Relaxed structures: CoSe

One point defect at a time was put into CoSe: Se vacancy; Co interstitial; H interstitial. The perfect cell has 36 atoms. Its lattice was held, and the atoms relaxed.

CoSe (P-3m1), relaxed in r2SCAN+rVV10:
{"group": "P-3m1", "cell": {"a": 3.682, "c": 6.119}, "sites": [["Co", "2d", "1/3", "2/3", 0.8766], ["Se", "2d", "1/3", "2/3", 0.2501]]}

CoSe (P-3m1), relaxed in rVV10:
{"group": "P-3m1", "cell": {"a": 3.756, "c": 6.161}, "sites": [["Co", "2d", "1/3", "2/3", 0.8759], ["Se", "2d", "1/3", "2/3", 0.2544]]}

A neutral Se vacancy in CoSe (P-3m1), 36-atom cell, spin-polarized, relaxed in r2SCAN+rVV10 (doubtful):
{"group": "R3m", "cell": {"a": 11.046, "c": 18.356}, "sites": [["Co", "3a", 0, 0, 0.269], ["Co", "3a", 0, 0, 0.5871], ["Co", "3a", 0, 0, 0.9295], ["Co", "9b", 0.203, 0.1015, 0.1903], ["Co", "9b", 0.2125, 0.425, 0.5129], ["Co", "9b", 0.2179, 0.109, 0.5199], ["Co", "18c", 0.0054, 0.3445, 0.9236], ["Se", "3a", 0, 0, 0.4587], ["Se", "3a", 0, 0, 0.8061], ["Se", "9b", 0.2171, 0.1085, 0.6511], ["Se", "9b", 0.2179, 0.4358, 0.9861], ["Se", "9b", 0.222, 0.4439, 0.6414], ["Se", "18c", 0.014, 0.3473, 0.7942]]}

A neutral Se vacancy in CoSe (P-3m1), 36-atom cell, spin-polarized, relaxed in rVV10:
{"group": "R3m", "cell": {"a": 11.268, "c": 18.483}, "sites": [["Co", "3a", 0, 0, 0.2454], ["Co", "3a", 0, 0, 0.5976], ["Co", "3a", 0, 0, 0.9289], ["Co", "9b", 0.2117, 0.1059, 0.1841], ["Co", "9b", 0.221, 0.4419, 0.5133], ["Co", "9b", 0.2212, 0.1106, 0.5154], ["Co", "18c", 0.0022, 0.3346, 0.9304], ["Se", "3a", 0, 0, 0.4715], ["Se", "3a", 0, 0, 0.8032], ["Se", "9b", 0.2207, 0.1103, 0.3093], ["Se", "9b", 0.2217, 0.4435, 0.3081], ["Se", "9b", 0.2222, 0.1111, 0.9733], ["Se", "18c", 0.0007, 0.3298, 0.1373]]}

A neutral Co interstitial in CoSe (P-3m1), 36-atom cell, relaxed in r2SCAN+rVV10 (doubtful: the result may have an error that comes from the set-up or the analysis):
{"group": "R3m", "cell": {"a": 11.046, "c": 18.356}, "sites": [["Co", "3a", 0, 0, 0.0015], ["Co", "9b", 0.1015, 0.5508, 0.6273], ["Co", "9b", 0.1081, 0.554, 0.9633], ["Co", "9b", 0.1095, 0.2191, 0.6306], ["Co", "9b", 0.2183, 0.4366, 0.7136], ["Co", "9b", 0.2184, 0.1092, 0.377], ["Co", "9b", 0.2208, 0.4417, 0.3777], ["Se", "9b", 0.1077, 0.2154, 0.7561], ["Se", "9b", 0.1087, 0.5543, 0.7522], ["Se", "9b", 0.1108, 0.2216, 0.4217], ["Se", "9b", 0.2144, 0.1072, 0.2513], ["Se", "9b", 0.2213, 0.1106, 0.5859], ["Se", "9b", 0.2213, 0.4427, 0.5885]]}

A neutral Co interstitial in CoSe (P-3m1), 36-atom cell, relaxed in rVV10 (doubtful: the result may have an error that comes from the set-up or the analysis):
{"group": "R3m", "cell": {"a": 11.268, "c": 18.483}, "sites": [["Co", "3a", 0, 0, 0.9918], ["Co", "9b", 0.0982, 0.5491, 0.6279], ["Co", "9b", 0.1082, 0.5541, 0.9634], ["Co", "9b", 0.1102, 0.2205, 0.6308], ["Co", "9b", 0.2173, 0.1086, 0.3777], ["Co", "9b", 0.2204, 0.4407, 0.7135], ["Co", "9b", 0.2214, 0.4428, 0.3788], ["Se", "9b", 0.1068, 0.5534, 0.7544], ["Se", "9b", 0.1093, 0.2187, 0.7573], ["Se", "9b", 0.1108, 0.5554, 0.0901], ["Se", "9b", 0.2134, 0.1067, 0.2497], ["Se", "9b", 0.2209, 0.1105, 0.5854], ["Se", "9b", 0.2217, 0.4434, 0.5861]]}

A neutral H interstitial in CoSe (P-3m1), 36-atom cell, relaxed in r2SCAN+rVV10:
{"group": "R3m", "cell": {"a": 11.046, "c": 18.356}, "sites": [["Co", "3a", 0, 0, 0.2701], ["Co", "3a", 0, 0, 0.5963], ["Co", "3a", 0, 0, 0.9271], ["Co", "9b", 0.2213, 0.1106, 0.1793], ["Co", "9b", 0.2218, 0.4436, 0.1787], ["Co", "9b", 0.2222, 0.4444, 0.5111], ["Co", "18c", 0.0008, 0.3358, 0.2596], ["H", "3a", 0, 0, 0.3513], ["Se", "3a", 0, 0, 0.1376], ["Se", "3a", 0, 0, 0.472], ["Se", "3a", 0, 0, 0.8026], ["Se", "9b", 0.2178, 0.4357, 0.9695], ["Se", "9b", 0.2215, 0.1108, 0.9693], ["Se", "9b", 0.2219, 0.4438, 0.3036], ["Se", "18c", 0.0006, 0.3339, 0.8023]]}

A neutral H interstitial in CoSe (P-3m1), 36-atom cell, relaxed in rVV10:
{"group": "R3m", "cell": {"a": 11.268, "c": 18.483}, "sites": [["Co", "3a", 0, 0, 0.2698], ["Co", "3a", 0, 0, 0.5974], ["Co", "3a", 0, 0, 0.9274], ["Co", "9b", 0.2211, 0.1105, 0.1788], ["Co", "9b", 0.2217, 0.4434, 0.1786], ["Co", "9b", 0.2222, 0.4443, 0.5108], ["Co", "18c", 0.0007, 0.3358, 0.2598], ["H", "3a", 0, 0, 0.3515], ["Se", "3a", 0, 0, 0.1358], ["Se", "3a", 0, 0, 0.4717], ["Se", "3a", 0, 0, 0.8012], ["Se", "9b", 0.2177, 0.4354, 0.9707], ["Se", "9b", 0.2215, 0.1108, 0.9708], ["Se", "9b", 0.2217, 0.4433, 0.3051], ["Se", "18c", 0, 0.3328, 0.1342]]}
